Relaxed structures: Ga2O3

In Ga2O3, one Ga atom in 12 (4-fold site) was replaced by Ni, Cu or As. All runs used one cell of 30 atoms, in which the atoms and the lattice relaxed.

Ga2O3 (C2/m), relaxed in HSE06:
{"group": "C2/m", "cell": {"a": 12.278, "b": 3.042, "c": 5.808, "beta": 103.81}, "sites": [["Ga", "4i", 0.0901, 0, 0.2944], ["Ga", "4i", 0.1586, 0.5, 0.8146], ["O", "4i", 0.0038, 0.5, 0.243], ["O", "4i", 0.1628, 0, 0.6092], ["O", "4i", 0.1737, 0, 0.0645]]}

Ni substituting for Ga (4-fold site) in Ga2O3 (C2/m), 1 in 12, spin-polarized, relaxed in HSE06:
30
Lattice="-1.3934 -3.0375 5.6386 -4.7505 -1.5185 -5.6394 6.1439 -4.556 0.0011" pbc="T T T"
Ga -0.813 -4.562 -4.594
Ni 2.128 -6.076 -3.966
O -1.148 -3.038 -3.438
O 2.535 -6.075 -2.201
O -3.597 -4.553 -2.205
Ga -0.698 -6.075 -1.667
Ga -0.698 -3.037 -1.661
O 0.29 -7.592 -1.369
O 0.289 -4.556 -1.37
O 0.293 -1.52 -1.37
Ga 2.198 -4.547 -1.038
Ga -3.944 -3.045 -1.036
O -2.04 -6.077 -0.365
O 4.09 -4.558 -0.368
O -2.043 -3.032 -0.365
O 2.041 -6.078 0.361
O -4.092 -4.556 0.353
O 2.042 -3.034 0.363
Ga 3.936 -6.069 1.048
Ga -2.198 -4.556 1.044
O -0.294 -7.613 1.373
O -0.285 -4.555 1.369
O -0.294 -1.5 1.372
Ga 0.695 -6.086 1.658
Ga 0.696 -3.025 1.659
O 3.576 -4.556 2.204
O -2.539 -3.037 2.204
O 1.15 -6.076 3.434
Ga -2.09 -3.038 3.986
Ga 0.815 -4.557 4.591

Ni substituting for Ga (4-fold site) in Ga2O3 (C2/m), 1 in 12, spin-polarized, relaxed in PBEsol:
30
Lattice="-1.3904 -3.0404 5.6435 -4.758 -1.5197 -5.6486 6.1484 -4.5602 0.0055" pbc="T T T"
Ga -0.82 -4.569 -4.599
Ni 2.156 -6.082 -3.958
O -1.175 -3.039 -3.445
O 2.549 -6.081 -2.189
O -3.572 -4.554 -2.213
Ga -0.701 -6.081 -1.679
Ga -0.702 -3.038 -1.669
O 0.291 -7.599 -1.375
O 0.29 -4.559 -1.378
O 0.296 -1.522 -1.375
Ga 2.197 -4.549 -1.032
Ga -3.948 -3.051 -1.036
O -2.036 -6.084 -0.361
O 4.092 -4.564 -0.358
O -2.038 -3.032 -0.358
O -4.091 -4.561 0.329
O 2.038 -6.086 0.359
O 2.04 -3.034 0.355
Ga -2.196 -4.56 1.041
Ga 3.936 -6.072 1.056
O -0.301 -7.63 1.377
O -0.284 -4.559 1.375
O -0.302 -1.491 1.378
Ga 0.695 -6.1 1.665
Ga 0.698 -3.019 1.663
O 3.541 -4.559 2.208
O -2.562 -3.042 2.206
O 1.177 -6.084 3.439
Ga -2.092 -3.042 3.989
Ga 0.823 -4.559 4.591

Ni substituting for Ga (4-fold site) in Ga2O3 (C2/m), 1 in 12, spin-polarized, relaxed in r2SCAN:
30
Lattice="-1.3928 -3.0345 5.6417 -4.7403 -1.5168 -5.6404 6.133 -4.5512 -0.0008" pbc="T T T"
Ga -0.812 -4.558 -4.595
Ni 2.143 -6.07 -3.963
O -1.162 -3.033 -3.44
O 2.543 -6.069 -2.192
O -3.572 -4.547 -2.208
Ga -0.699 -6.069 -1.672
Ga -0.702 -3.032 -1.665
O 0.291 -7.585 -1.375
O 0.291 -4.55 -1.376
O 0.295 -1.518 -1.376
Ga 2.194 -4.54 -1.036
Ga -3.936 -3.044 -1.034
O -2.031 -6.072 -0.361
O 4.084 -4.554 -0.363
O -2.034 -3.028 -0.359
O -4.082 -4.552 0.339
O 2.033 -6.073 0.358
O 2.035 -3.029 0.356
Ga 3.926 -6.062 1.05
Ga -2.193 -4.551 1.044
O -0.3 -7.605 1.377
O -0.286 -4.551 1.374
O -0.301 -1.498 1.377
Ga 0.696 -6.083 1.662
Ga 0.698 -3.019 1.661
O 3.548 -4.55 2.204
O -2.552 -3.036 2.207
O 1.162 -6.071 3.435
Ga -2.094 -3.035 3.988
Ga 0.815 -4.551 4.589

Cu substituting for Ga (4-fold site) in Ga2O3 (C2/m), 1 in 12, spin-polarized, relaxed in HSE06:
30
Lattice="-1.4181 -3.0304 5.684 -4.7027 -1.5164 -5.6533 6.1233 -4.5501 -0.0333" pbc="T T T"
Ga -0.775 -4.563 -4.628
Cu -3.898 -1.519 -3.945
O -1.132 -3.03 -3.475
O 2.488 -6.063 -2.18
O -3.545 -4.538 -2.218
Ga -0.697 -6.067 -1.686
Ga -0.71 -3.027 -1.686
O 0.277 -7.588 -1.388
O 0.272 -4.542 -1.379
O 0.289 -1.518 -1.401
Ga 2.168 -4.533 -1.027
Ga -3.946 -3.055 -1.01
O -2.013 -6.077 -0.353
O 4.074 -4.559 -0.392
O -2.026 -3.01 -0.356
O -4.071 -4.555 0.304
O 2.033 -3.03 0.348
O 2.025 -6.07 0.373
Ga 3.92 -6.054 1.032
Ga -2.184 -4.548 1.038
O -0.279 -7.615 1.402
O -0.278 -4.547 1.383
O -0.282 -1.482 1.387
Ga 0.706 -6.077 1.688
Ga 0.71 -3.016 1.665
O 3.548 -4.547 2.191
O -2.548 -3.039 2.219
O 1.131 -6.067 3.469
Ga -2.129 -3.037 4.017
Ga 0.786 -4.534 4.606

Cu substituting for Ga (4-fold site) in Ga2O3 (C2/m), 1 in 12, spin-polarized, relaxed in PBEsol:
30
Lattice="-1.3981 -3.0526 5.6528 -4.7262 -1.5299 -5.6459 6.1271 -4.5863 -0.0122" pbc="T T T"
Ga -0.789 -4.589 -4.602
Cu 2.173 -6.119 -3.969
O -1.18 -3.052 -3.453
O 2.492 -6.109 -2.18
O -3.543 -4.581 -2.209
Ga -0.694 -6.11 -1.681
Ga -0.706 -3.055 -1.676
O 0.283 -7.644 -1.387
O 0.285 -4.578 -1.384
O 0.292 -1.535 -1.386
Ga 2.19 -4.564 -1.03
Ga -3.94 -3.075 -1.025
O -2.021 -6.11 -0.355
O 4.088 -4.596 -0.369
O -2.037 -3.049 -0.36
O -4.09 -4.592 0.305
O 2.045 -3.057 0.349
O 2.038 -6.113 0.357
Ga 3.931 -6.109 1.045
Ga -2.191 -4.584 1.046
O -0.29 -7.622 1.372
O -0.282 -4.583 1.378
O -0.293 -1.547 1.364
Ga 0.706 -6.117 1.673
Ga 0.707 -3.048 1.662
O 3.547 -4.583 2.194
O -2.57 -3.064 2.207
O 1.178 -6.108 3.451
Ga -2.099 -3.06 3.991
Ga 0.809 -4.58 4.595

Cu substituting for Ga (4-fold site) in Ga2O3 (C2/m), 1 in 12, spin-polarized, relaxed in r2SCAN:
30
Lattice="-1.414 -3.0274 5.6911 -4.6861 -1.5159 -5.6602 6.103 -4.5472 -0.0348" pbc="T T T"
Ga -0.771 -4.561 -4.634
Cu -3.863 -1.518 -3.944
O -1.147 -3.027 -3.481
O 2.499 -6.057 -2.173
O -3.515 -4.533 -2.221
Ga -0.701 -6.062 -1.696
Ga -0.715 -3.026 -1.693
O 0.276 -7.582 -1.399
O 0.272 -4.538 -1.388
O 0.29 -1.518 -1.41
Ga 2.163 -4.531 -1.027
Ga -3.932 -3.049 -1.013
O 4.065 -4.556 -0.386
O -2.016 -3.012 -0.35
O -2.004 -6.069 -0.349
O -4.065 -4.553 0.295
O 2.024 -3.026 0.341
O 2.016 -6.067 0.371
Ga 3.908 -6.048 1.034
Ga -2.175 -4.545 1.038
O -0.285 -7.604 1.406
O -0.277 -4.544 1.391
O -0.288 -1.486 1.391
Ga 0.709 -6.076 1.694
Ga 0.713 -3.01 1.669
O 3.515 -4.543 2.192
O -2.558 -3.039 2.221
O 1.147 -6.064 3.474
Ga -2.129 -3.034 4.019
Ga 0.784 -4.532 4.607

As substituting for Ga (4-fold site) in Ga2O3 (C2/m), 1 in 12, relaxed in HSE06:
30
Lattice="-1.5226 -3.0263 5.7965 -4.6349 -1.5165 -5.6625 6.1776 -4.57 -0.1473" pbc="T T T"
Ga -0.7 -4.575 -4.706
O 1.254 -4.668 -4.299
As 2.37 -6.061 -3.922
O -1.012 -3.039 -3.543
O -3.478 -4.516 -2.309
O 2.231 -6.071 -2.129
Ga -0.636 -6.109 -1.695
Ga -0.701 -3.012 -1.715
O 0.296 -7.658 -1.361
O 0.24 -4.53 -1.359
O 0.326 -1.515 -1.425
Ga 2.135 -4.512 -0.999
Ga -3.946 -3.113 -0.975
O 4.086 -4.59 -0.484
O -1.948 -6.186 -0.354
O -2.005 -2.904 -0.36
O -3.894 -4.606 0.152
O 2.04 -3.041 0.31
O 2.015 -6.072 0.401
Ga 3.914 -6.069 0.966
Ga -2.204 -4.558 1.065
O -0.298 -4.539 1.372
O -0.268 -1.376 1.464
Ga 0.695 -2.995 1.599
Ga 0.687 -6.074 1.694
O 3.613 -4.565 2.156
O -2.547 -3.043 2.28
O 1.031 -6.094 3.498
Ga -2.25 -3.056 4.128
Ga 0.778 -4.516 4.555

As substituting for Ga (4-fold site) in Ga2O3 (C2/m), 1 in 12, relaxed in PBEsol:
30
Lattice="-1.5035 -3.0331 5.8065 -4.6327 -1.5187 -5.6863 6.1539 -4.576 -0.1312" pbc="T T T"
Ga -0.71 -4.58 -4.714
O 1.235 -4.663 -4.31
As 2.387 -6.072 -3.951
O -1.063 -3.035 -3.558
O -3.44 -4.525 -2.302
O 2.291 -6.078 -2.118
Ga -0.654 -6.112 -1.71
Ga -0.716 -3.02 -1.731
O 0.285 -7.662 -1.385
O 0.242 -4.538 -1.378
O 0.314 -1.52 -1.437
Ga 2.133 -4.524 -0.996
Ga -3.939 -3.107 -0.983
O 4.081 -4.593 -0.453
O -1.948 -6.166 -0.341
O -1.996 -2.942 -0.339
O -3.935 -4.611 0.158
O 2.03 -3.033 0.302
O 2.007 -6.091 0.394
Ga 3.905 -6.081 0.986
Ga -2.187 -4.565 1.041
O -0.287 -4.549 1.395
O -0.269 -1.395 1.468
Ga 0.708 -3.003 1.626
Ga 0.699 -6.086 1.715
O 3.565 -4.57 2.168
O -2.579 -3.059 2.273
O 1.077 -6.109 3.518
Ga -2.244 -3.061 4.118
Ga 0.775 -4.531 4.572

As substituting for Ga (4-fold site) in Ga2O3 (C2/m), 1 in 12, relaxed in r2SCAN:
30
Lattice="-1.5181 -3.0228 5.7993 -4.6217 -1.5155 -5.6657 6.1613 -4.5674 -0.1483" pbc="T T T"
Ga -0.698 -4.571 -4.707
O 1.244 -4.659 -4.301
As 2.377 -6.054 -3.93
O -1.024 -3.034 -3.547
O -3.449 -4.51 -2.306
O 2.248 -6.066 -2.127
Ga -0.642 -6.103 -1.701
Ga -0.707 -3.011 -1.721
O 0.295 -7.652 -1.37
O 0.242 -4.527 -1.367
O 0.326 -1.516 -1.431
Ga 2.132 -4.511 -1.001
Ga -3.937 -3.106 -0.974
O 4.08 -4.588 -0.476
O -1.94 -6.171 -0.347
O -1.996 -2.912 -0.35
O -3.9 -4.603 0.152
O 2.034 -3.033 0.302
O 2.008 -6.074 0.393
Ga 3.907 -6.066 0.968
Ga -2.194 -4.554 1.056
O -0.293 -4.535 1.38
O -0.271 -1.379 1.466
Ga 0.702 -2.991 1.605
Ga 0.692 -6.068 1.697
O 3.584 -4.562 2.157
O -2.552 -3.043 2.279
O 1.049 -6.092 3.5
Ga -2.251 -3.054 4.126
Ga 0.774 -4.515 4.556
